Computed properties of Au2Cu2Sn3Bi (P3m1)

The starting structure is that of SnCu (P6_3/mmc), with 1/4 of the Sn replaced by Bi and 1/2 of the Cu replaced by Au in one ordered arrangement.

r2SCAN: meta-GGA DFT (our DFT code), gave the structure
PBEsol: plane-wave DFT (our DFT code), relaxed for itself
PET-MAD-S 1.6: machine-learned potential, relaxed for itself

Computing times, on virtual CPUs of a shared AMD EPYC server
Method | k-points | One run
r2SCAN (our DFT code) | 10×10×4 | 1.9 min on 1 CPU
r2SCAN (VASP) | 10×10×4 | not given
PBEsol (our DFT code) | 10×10×4 | 71 s on 1 CPU
r2SCAN+SOC (our DFT code) | 10×10×4 | 2.5 min on 2 CPUs
HSE06 (our DFT code) | 10×10×4 | 2.6 min on 12 CPUs
PET-MAD-S 1.6 | n/a | under 1 s on 1 CPU
One run is the wall time to compute the 8-atom cell from scratch, at fixed geometry with those k-points, plus any analysis of its bands, orbitals and charges, which differs between methods.

The density of states is a broadened average over interpolated bands, and can be 20% or more from the value at the Fermi level itself.

The crystal is trigonal (P3m1). Its primitive cell in extended XYZ format, in Å:
8
Lattice="4.3236 0 0 -2.1618 3.7443 0 0 0 10.6122" pbc="T T T"
Cu 0 0 2.702
Cu 0 0 7.931
Sn 2.162 1.248 3.933
Sn 0 2.496 6.752
Sn 2.162 1.248 9.116
Au 0 0 10.529
Au 0 0 5.331
Bi 0 2.496 1.461

At 0 K, PBEsol finds no imaginary vibration at the zone centre.

Formation energy (eV/atom): r2SCAN gives −0.033, PBEsol gives −0.102, PET-MAD-S 1.6 gives −0.037
Volume per atom (Å³): r2SCAN gives 21.48, PBEsol gives 21.07, PET-MAD-S 1.6 gives 21.42
Bulk modulus (GPa): PBEsol gives 89, PET-MAD-S 1.6 gives 83
Density of states at E_F (states/eV per atom): r2SCAN gives 0.39, PBEsol gives 0.40
Shear modulus (GPa): PBEsol gives 28, PET-MAD-S 1.6 gives 27
Debye temperature from elasticity (K): PBEsol gives 197, PET-MAD-S 1.6 gives 193
Highest phonon at Γ (cm⁻¹): PBEsol gives 214, PET-MAD-S 1.6 gives 203

It has no band gap in r2SCAN. It has none in HSE06 either.